Trigonal Pb2CdSnS4 from first principles

Pb2CdSnS4 was modelled from Pb2CdSnSe4 (R3m; itself made from Pb3CdSe4 by substitution) by replacing Se by S.

Method
Structure relaxed by HSE06 in the program VASP. Relaxed separately: r2SCAN (VASP) and the machine-learned potential PET-MAD-S 1.6.

Computing times, on virtual CPUs of a shared Intel Xeon server
Method | k-points | One run
HSE06 (VASP) | 3×3×3 | 6.5 min on 8 CPUs
r2SCAN (VASP) | 6×6×6 | 2.9 min on 6 CPUs
SCAN (VASP) | 6×6×6 | 8.1 min on 1 CPU
MS-B86bl (VASP) | 6×6×6 | 5.3 min on 2 CPUs
r2SCANh (VASP) | 4×4×4 | 9.1 min on 16 CPUs
PET-MAD-S 1.6 | n/a | under 1 s on 1 CPU
One run is the wall time to compute the 8-atom cell from scratch, at fixed geometry with those k-points, plus any analysis of its bands, orbitals and charges, which differs between methods. Semilocal runs correct the energies, forces and stresses of HSE06 (VASP) for a coarse k-mesh, and a single run's time leaves them out.

Spin-orbit coupling is left out of the properties listed below, though the crystal holds Pb. The formation energy's elemental references include the S8 molecule. The HSE06 k-mesh is coarse, which can put its gap about 0.1 eV off.

Structure
The crystal is trigonal (R3m). Its primitive cell in POSCAR format:
Pb2CdSnS4
1.0
2.0522 3.5545 0
-2.0522 3.5545 0
0 -2.3697 13.3768
S Cd Sn Pb
4 1 1 2
Direct
0.1218 0.1218 0.3654
0.3718 0.3718 0.1154
0.632 0.632 0.8961
0.8767 0.8767 0.6302
0.0003 0.0003 0.001
0.7459 0.7459 0.2377
0.2531 0.2531 0.7593
0.4983 0.4983 0.495

Properties
Property | Method and value
Band gap (eV) | HSE06 gives 0.89, r2SCAN gives 0.70
Formation energy (eV/atom) | HSE06 gives −0.498, r2SCAN gives −0.600, PET-MAD-S 1.6 gives −0.634
Volume per atom (Å³) | HSE06 gives 24.39, r2SCAN gives 24.47, PET-MAD-S 1.6 gives 24.51
Bulk modulus (GPa) | PET-MAD-S 1.6 gives 60
Harmonic-mean hole mass (m_e) | r2SCAN gives 0.31

In HSE06 the gap is direct. PBEsol in the program VASP disagrees on the band gap, giving 0.30 eV. Local-orbital PBEsol in the program PySCF disagrees on the band gap, giving 0.35 eV.

Stability
At 0 K, PET-MAD-S 1.6 finds a vibration that is very soft or unstable.